ScInZr2N4 (Cmmm)

The starting structure is that of ZrN (Fm-3m), with 1/4 of the Zr replaced by Sc and 1/4 of the Zr replaced by In in one ordered arrangement.

Structure relaxed by PBEsol in the program VASP. Relaxed separately: the machine-learned potential PET-OMat-S.

Computing times, on virtual CPUs of a shared server
Method | k-points | One run
PBEsol (VASP) | 7×7×12 | 2.9 min on 2 CPUs
r2SCAN (VASP) | 7×7×12 | 2.5 min on 12 CPUs
PET-OMat-S | n/a | under 1 s on 1 CPU
One run is the wall time to compute the 8-atom cell from scratch, at fixed geometry with those k-points, plus any analysis of its bands, orbitals and charges, which differs between methods.

The density of states is a broadened average over interpolated bands, and can be 20% or more from the value at the Fermi level itself.

data_ScInZr2N4
_symmetry_space_group_name_H-M 'Cmmm'
_symmetry_Int_Tables_number 65
_cell_length_a 6.413
_cell_length_b 9.187
_cell_length_c 3.222
_cell_angle_alpha 90
_cell_angle_beta 90
_cell_angle_gamma 90
loop_
_atom_site_label
_atom_site_fract_x
_atom_site_fract_y
_atom_site_fract_z
N1 0.2468 0 0
N2 0 0.245 0.5
Sc1 0 0 0.5
Zr1 0.25 0.25 0
In1 0 0.5 0.5

Property | PBEsol | PET-OMat-S
Formation energy (eV/atom) | −1.383 | −1.251
Volume per atom (Å³) | 11.87 | 12.22
Bulk modulus (GPa) | n/a | 202
Density of states at E_F (states/eV per atom) | 0.24 | n/a

It has no band gap in PBEsol, and the states at the Fermi level are mainly Zr d and Sc d.

At 0 K, PET-OMat-S finds no imaginary vibration in a supercell of 16 atoms.